Relaxed structures: Cd2SeTe

In Cd2SeTe, every Cd atom was replaced by Hg or Pb. Each began in the structure of Cd2SeTe, and the atoms and the lattice relaxed within its symmetry.

Hg2SeTe (R-3m), unstable to distortion according to a learned potential, relaxed in PBE (CP2K):
{"group": "R-3m", "cell": {"a": 4.226, "c": 20.931}, "sites": [["Hg", "6c", 0, 0, 0.2449], ["Se", "3b", 0, 0, 0.5], ["Te", "3a", 0, 0, 0]]}

Hg2SeTe (R-3m), held on the lattice of Cd2SeTe, relaxed in PBE (CP2K):
{"group": "R-3m", "cell": {"a": 4.186, "c": 20.838}, "sites": [["Hg", "6c", 0, 0, 0.2448], ["Se", "3b", 0, 0, 0.5], ["Te", "3a", 0, 0, 0]]}
